GaSc2SbSeTe5 (Pm)

This crystal was modelled from InSb3SeTe5 (Pm; itself made from Sb2Te3 by substitution) by replacing In by Ga, then replacing 66.7% of the Sb by Sc in an ordered pattern.

How was it computed?
PBE: plane-wave DFT (Quantum ESPRESSO), gave the structure
SevenNet-0: machine-learned potential, relaxed for itself

Computing times, on virtual CPUs of a shared server
Method | k-points | One run
PBE (Quantum ESPRESSO) | 4×6×3 | 5.6 min on 8 CPUs
r2SCAN (VASP) | 4×6×3 | not given
SevenNet-0 | n/a | under 1 s on 1 CPU
One run is the wall time to compute the 10-atom cell from scratch, at fixed geometry with those k-points, plus any analysis of its bands, orbitals and charges, which differs between methods.

What does the calculation predict?
Method | Formation energy (eV/atom) | Volume per atom (Å³) | Bulk modulus (GPa)
PBE | −0.737 | 31.43 | n/a
SevenNet-0 | −0.778 | 32.01 | 9

It has no band gap in PBE.

What is known of its stability?
At 0 K, SevenNet-0 finds no imaginary vibration in a supercell of 80 atoms.

Where are the atoms?
The crystal is monoclinic (Pm). Its primitive cell in POSCAR format:
GaSc2SbSeTe5
1.0
7.2887 0 0.1356
0 4.0486 0
-2.2644 0 10.6079
Se Ga Sb Sc Te
1 1 1 2 5
Direct
0.0189 0 0.0089
0.5548 0 0.7825
0.415 0 0.1915
0.1073 0.5 0.852
0.8989 0.5 0.1539
0.7981 0 0.3219
0.1935 0 0.6792
0.2567 0.5 0.3359
0.7382 0.5 0.6898
0.5187 0.5 0.9845

Sc has 2 Se at 2.80 and 4 Te at 2.91 to 3.07 Å; Ga has 5 Te at 2.66 to 3.03 Å; Sb has 5 Te at 2.88 to 3.22 Å.